Relaxed structures: Co8Ge3Si5

One point defect at a time was put into Co8Ge3Si5: Co-on-Ge antisite; B interstitial. The perfect cell has 64 atoms. Its lattice was held, and the atoms relaxed.

A neutral Co-on-Ge antisite in Co8Ge3Si5 (R3), 64-atom cell, spin-polarized, relaxed in r2SCAN (doubtful: the result may have an error that comes from the set-up or the analysis):
64
Lattice="0 7.2807 5.1399 -6.3053 -3.6403 5.1399 6.3053 -3.6403 5.1399" pbc="T T T"
Co 0.007 0.011 1.022
Ge 1.013 -1.256 2.974
Ge -1.585 -0.247 2.982
Ge 0.589 1.524 2.979
Co -3.142 -1.809 3.744
Co 3.153 -1.831 3.723
Co -0.052 3.641 3.721
Co 1.583 0.147 4.802
Co -0.896 1.292 4.838
Co -0.648 -1.393 4.874
Si -2.162 -3.052 5.534
Si 4.153 -3.048 5.543
Si -4.72 -2.044 5.546
Si 3.735 -0.354 5.547
Si -1.567 3.425 5.535
Si 0.568 5.125 5.534
Si 1.6 -2.039 5.556
Si -2.569 -0.353 5.56
Si 0.993 2.383 5.615
Co 0.01 -3.621 6.123
Co 3.161 1.835 6.143
Co -3.141 1.823 6.152
Si 0.106 0.088 6.575
Co 2.485 -3.27 7.316
Co -3.822 -3.232 7.306
Co -1.572 -1.716 7.328
Co 4.707 -1.693 7.323
Co 2.261 -0.602 7.299
Co -4.052 -0.528 7.315
Co -0.735 2.232 7.284
Co 1.568 3.851 7.25
Co -0.881 4.923 7.336
Ge 1.014 -4.924 8.105
Ge -1.604 -3.905 8.103
Ge 0.6 -2.137 8.109
Ge -2.145 0.542 8.118
Ge 4.07 0.595 8.112
Ge -4.777 1.567 8.128
Co 1.544 1.628 8.123
Ge -2.563 3.343 8.133
Ge 3.682 3.287 8.099
Co -0.01 -0.036 8.907
Si -3.16 -1.821 9.046
Si 3.146 -1.827 9.044
Si 0.084 3.517 8.999
Co -0.668 -5.073 9.945
Co 1.585 -3.503 9.949
Co -0.919 -2.341 9.938
Co -3.841 0.368 9.943
Co -1.578 1.961 9.94
Co -4.077 3.135 9.95
Co 2.492 0.353 9.991
Co 4.722 1.973 9.96
Co 2.265 3.131 9.997
Si 0.592 1.473 10.599
Si 0.973 -1.256 10.696
Si -1.565 -0.227 10.689
Si -0.018 -3.634 11.633
Si -3.155 1.826 11.617
Si 3.167 1.808 11.654
Co -0.882 1.279 12.426
Co -0.674 -1.419 12.458
Co 1.576 0.108 12.451
Si -0.022 0.003 14.186

A neutral Co-on-Ge antisite in Co8Ge3Si5 (R3), 64-atom cell, spin-polarized, relaxed in PBEsol (doubtful: the result may have an error that comes from the set-up or the analysis):
64
Lattice="0 7.2782 5.1377 -6.3031 -3.6391 5.1377 6.3031 -3.6391 5.1377" pbc="T T T"
Co 0.002 0.013 1.032
Ge 1.005 -1.242 2.98
Ge -1.583 -0.244 2.984
Ge 0.586 1.522 2.988
Co -3.144 -1.811 3.724
Co 3.157 -1.828 3.716
Co -0.048 3.649 3.712
Co -0.65 -1.418 4.846
Co 1.607 0.14 4.806
Co -0.896 1.309 4.819
Si -2.152 -3.051 5.532
Si 4.148 -3.056 5.542
Si -4.719 -2.049 5.542
Si 3.736 -0.358 5.547
Si -1.577 3.404 5.535
Si 0.573 5.126 5.533
Si 1.581 -2.05 5.551
Si -2.557 -0.349 5.554
Si 1.003 2.374 5.637
Co -0.002 -3.646 6.144
Co 3.169 1.818 6.149
Co -3.151 1.801 6.178
Si 0.084 0.073 6.544
Co 2.49 -3.251 7.322
Co -3.817 -3.226 7.308
Co -1.589 -1.692 7.324
Co 4.702 -1.682 7.318
Co 2.235 -0.588 7.309
Co -4.055 -0.532 7.311
Co -0.696 2.229 7.302
Co 1.551 3.881 7.263
Co -0.897 4.92 7.325
Ge 1.009 -4.913 8.095
Ge -1.598 -3.897 8.096
Ge 0.581 -2.148 8.11
Ge -2.139 0.547 8.111
Ge 4.059 0.6 8.117
Ge -4.762 1.572 8.118
Co 1.572 1.641 8.104
Ge -2.567 3.328 8.121
Ge 3.658 3.276 8.097
Co 0.011 -0.02 8.882
Si -3.156 -1.819 9.044
Si 0.079 3.548 9.012
Si 3.155 -1.829 9.058
Co -0.671 -5.08 9.936
Co 1.586 -3.508 9.948
Co -0.914 -2.342 9.948
Co -3.835 0.364 9.935
Co -1.572 1.95 9.938
Co -4.069 3.135 9.942
Co 2.498 0.33 9.958
Co 4.735 1.963 9.957
Co 2.256 3.137 9.979
Si 0.612 1.481 10.583
Si 0.984 -1.252 10.691
Si -1.556 -0.233 10.678
Si -0.018 -3.639 11.631
Si -3.158 1.828 11.612
Si 3.155 1.806 11.631
Co 1.56 0.129 12.446
Co -0.89 1.27 12.419
Co -0.679 -1.415 12.461
Si -0.02 0.003 14.182

A neutral Co-on-Ge antisite in Co8Ge3Si5 (R3), 64-atom cell, spin-polarized, relaxed in r2SCAN+rVV10 (doubtful: the result may have an error that comes from the set-up or the analysis):
64
Lattice="0 7.2644 5.1281 -6.2912 -3.6322 5.1281 6.2912 -3.6322 5.1281" pbc="T T T"
Co 0.006 0.01 1.027
Ge 1.009 -1.252 2.967
Ge -1.581 -0.246 2.973
Ge 0.587 1.518 2.971
Co -3.134 -1.806 3.733
Co 3.147 -1.826 3.716
Co -0.049 3.632 3.714
Co 1.579 0.149 4.79
Co -0.897 1.287 4.824
Co -0.643 -1.396 4.858
Si -2.158 -3.047 5.521
Si 4.142 -3.042 5.531
Si -4.711 -2.04 5.532
Si 1.596 -2.034 5.543
Si -2.562 -0.353 5.546
Si 3.728 -0.352 5.534
Si -1.565 3.416 5.523
Si 0.568 5.114 5.521
Si 0.989 2.378 5.602
Co 0.008 -3.614 6.117
Co -3.134 1.818 6.146
Co 3.152 1.829 6.135
Si 0.103 0.084 6.559
Co 1.565 3.846 7.234
Co 2.482 -3.262 7.3
Co -3.81 -3.227 7.289
Co -1.569 -1.707 7.307
Co 4.697 -1.685 7.307
Co 2.253 -0.596 7.285
Co -4.045 -0.529 7.298
Co -0.728 2.222 7.27
Co -0.883 4.91 7.318
Ge 1.01 -4.912 8.087
Ge -1.6 -3.894 8.085
Ge 0.597 -2.134 8.092
Ge -2.141 0.54 8.099
Ge 4.062 0.594 8.095
Ge -4.764 1.565 8.107
Co 1.545 1.63 8.107
Ge -2.557 3.332 8.112
Ge 3.674 3.28 8.082
Co -0.008 -0.035 8.884
Si -3.151 -1.817 9.027
Si 3.14 -1.824 9.027
Si 0.082 3.514 8.981
Co -0.665 -5.066 9.92
Co 1.584 -3.493 9.925
Co -0.921 -2.337 9.914
Co -3.83 0.366 9.918
Co -1.574 1.96 9.916
Co 4.713 1.971 9.935
Co -4.07 3.127 9.923
Co 2.488 0.349 9.963
Co 2.256 3.123 9.973
Si 0.592 1.469 10.574
Si 0.97 -1.254 10.67
Si -1.562 -0.227 10.663
Si -0.018 -3.626 11.606
Si -3.148 1.824 11.592
Si 3.158 1.803 11.627
Co -0.671 -1.417 12.429
Co 1.57 0.112 12.421
Co -0.883 1.275 12.399
Si -0.021 0.003 14.156

A neutral B interstitial in Co8Ge3Si5 (R3), 64-atom cell, relaxed in r2SCAN:
{"group": "R3", "cell": {"a": 12.611, "c": 15.42}, "sites": [["B", "3a", 0, 0, 0.225], ["Co", "3a", 0, 0, 0.093], ["Co", "3a", 0, 0, 0.5676], ["Co", "9b", 0.0004, 0.5006, 0.0728], ["Co", "9b", 0.0067, 0.5042, 0.5682], ["Co", "9b", 0.0085, 0.3751, 0.8107], ["Co", "9b", 0.0123, 0.3839, 0.3077], ["Co", "9b", 0.0128, 0.8817, 0.811], ["Co", "9b", 0.014, 0.8851, 0.305], ["Co", "9b", 0.0323, 0.8159, 0.1444], ["Co", "9b", 0.0359, 0.82, 0.6395], ["Co", "9b", 0.1808, 0.7142, 0.1433], ["Co", "9b", 0.1812, 0.7165, 0.6412], ["Ge", "9b", 0.0501, 0.1926, 0.0258], ["Ge", "9b", 0.0503, 0.6956, 0.0253], ["Ge", "9b", 0.1376, 0.0222, 0.6919], ["Ge", "9b", 0.1441, 0.4472, 0.0258], ["Si", "3a", 0, 0, 0.4223], ["Si", "3a", 0, 0, 0.9214], ["Si", "9b", 0.0049, 0.5038, 0.4198], ["Si", "9b", 0.0544, 0.1979, 0.5256], ["Si", "9b", 0.0545, 0.7001, 0.5254], ["Si", "9b", 0.1481, 0.4473, 0.5259], ["Si", "9b", 0.1609, 0.0257, 0.188], ["Si", "9b", 0.1679, 0.336, 0.2526]]}

A neutral B interstitial in Co8Ge3Si5 (R3), 64-atom cell, relaxed in PBEsol:
{"group": "R3", "cell": {"a": 12.606, "c": 15.413}, "sites": [["B", "3a", 0, 0, 0.2257], ["Co", "3a", 0, 0, 0.0927], ["Co", "3a", 0, 0, 0.5679], ["Co", "9b", 0.0004, 0.5005, 0.0729], ["Co", "9b", 0.0068, 0.5043, 0.5683], ["Co", "9b", 0.0086, 0.3753, 0.8106], ["Co", "9b", 0.0126, 0.384, 0.3076], ["Co", "9b", 0.0129, 0.8816, 0.811], ["Co", "9b", 0.0139, 0.8849, 0.3053], ["Co", "9b", 0.0326, 0.8161, 0.1444], ["Co", "9b", 0.0357, 0.8198, 0.6394], ["Co", "9b", 0.1809, 0.7141, 0.1431], ["Co", "9b", 0.1814, 0.7167, 0.6412], ["Ge", "9b", 0.0505, 0.193, 0.0258], ["Ge", "9b", 0.0506, 0.6958, 0.0253], ["Ge", "9b", 0.1373, 0.0222, 0.692], ["Ge", "9b", 0.144, 0.4469, 0.0258], ["Si", "3a", 0, 0, 0.4222], ["Si", "3a", 0, 0, 0.9213], ["Si", "9b", 0.005, 0.504, 0.4196], ["Si", "9b", 0.0542, 0.1977, 0.5256], ["Si", "9b", 0.0544, 0.7, 0.5254], ["Si", "9b", 0.1479, 0.4474, 0.5259], ["Si", "9b", 0.1608, 0.026, 0.1879], ["Si", "9b", 0.168, 0.3361, 0.2527]]}

A neutral B interstitial in Co8Ge3Si5 (R3), 64-atom cell, relaxed in r2SCAN+rVV10:
{"group": "R3", "cell": {"a": 12.582, "c": 15.384}, "sites": [["B", "3a", 0, 0, 0.2272], ["Co", "3a", 0, 0, 0.0947], ["Co", "3a", 0, 0, 0.5701], ["Co", "9b", 0.0004, 0.5006, 0.0752], ["Co", "9b", 0.0067, 0.5042, 0.5707], ["Co", "9b", 0.0086, 0.3751, 0.8127], ["Co", "9b", 0.0126, 0.384, 0.3098], ["Co", "9b", 0.0131, 0.8818, 0.8132], ["Co", "9b", 0.0143, 0.8851, 0.3072], ["Co", "9b", 0.0322, 0.8159, 0.1466], ["Co", "9b", 0.0358, 0.8199, 0.6417], ["Co", "9b", 0.181, 0.7144, 0.1454], ["Co", "9b", 0.1814, 0.7166, 0.6435], ["Ge", "9b", 0.0502, 0.1928, 0.0281], ["Ge", "9b", 0.0503, 0.6957, 0.0275], ["Ge", "9b", 0.1375, 0.0221, 0.6942], ["Ge", "9b", 0.1442, 0.4473, 0.028], ["Si", "3a", 0, 0, 0.4245], ["Si", "3a", 0, 0, 0.9238], ["Si", "9b", 0.0049, 0.5038, 0.4221], ["Si", "9b", 0.0543, 0.1979, 0.5278], ["Si", "9b", 0.0545, 0.7001, 0.5277], ["Si", "9b", 0.1482, 0.4474, 0.5281], ["Si", "9b", 0.161, 0.0256, 0.1903], ["Si", "9b", 0.1679, 0.336, 0.2549]]}
